HfTaZnGa (I-4m2)

This crystal was derived from HfTiZnGa (I-4m2) by replacing Ti by Ta.

Method
Structure relaxed by r2SCAN in our DFT code. Also run on that structure: RPA@r2SCAN (VASP). Relaxed separately: the hybrid HSE06 (our DFT code) and PBEsol (our DFT code).

Computing times, on virtual CPUs of a shared AMD EPYC server
Method | k-points | One run
r2SCAN (our DFT code) | 12×12×12 | 59 s on 1 CPU
PBEsol (our DFT code) | 12×12×12 | 49 s on 1 CPU
r2SCAN+SOC (our DFT code) | 12×12×12 | 2.5 min on 8 CPUs
MS-B86bl (VASP) | 12×12×12 | not given
HSE06 (our DFT code) | 10×10×10 | 48 s on 8 CPUs
RPA@r2SCAN (VASP) | n/a | not given
One run is the wall time to compute the 4-atom cell from scratch, at fixed geometry with those k-points, plus any analysis of its bands, orbitals and charges, which differs between methods. The RPA's time for a cell covers about twenty starts of its program, on the primitive cell and several k-meshes, which count as one run.

The RPA's numerical error is about 5 meV per atom in a crystal with a clear gap and 15 in one without, or at times three times that, so it doesn't resolve smaller differences. The Fermi velocity is from interpolated bands, which at times puts it 10 to 20% too low. HSE06 tends to make a metal's bands too wide and its moments too large, so a GGA is often nearer to measurement. The density of states is a broadened average over interpolated bands, and can be 20% or more from the value at the Fermi level itself.

Structure
Tetragonal, I-4m2 (No. 119), with a = 4.120 Å, c = 7.924 Å
Ta 2b (0, 0, 1/2)
Zn 2d (1/2, 0, 1/4)
Ga 2c (0, 1/2, 1/4)
Hf 2a (0, 0, 0)

Properties
Property | Method and value
Formation energy (eV/atom) | r2SCAN gives −0.229, HSE06 gives −0.215, PBEsol gives −0.218, RPA@r2SCAN gives −0.191
Volume per atom (Å³) | r2SCAN gives 16.81, HSE06 gives 17.05, PBEsol gives 16.50
Bulk modulus (GPa) | PBEsol gives 148
Density of states at E_F (states/eV per atom) | r2SCAN gives 0.50, HSE06 gives 0.44, PBEsol gives 0.55
Shear modulus (GPa) | PBEsol gives 68
Debye temperature from elasticity (K) | PBEsol gives 305
Highest phonon at Γ (cm⁻¹) | r2SCAN gives 218, HSE06 gives 212, PBEsol gives 219
Mean Fermi velocity (10⁵ m/s) | r2SCAN gives 5.1, HSE06 gives 5.6, PBEsol gives 4.8

It has no band gap in r2SCAN, and the states at the Fermi level are mainly Ta d and Hf d. It has none in HSE06 either.

Stability
At 0 K, r2SCAN finds no imaginary vibration at the zone centre.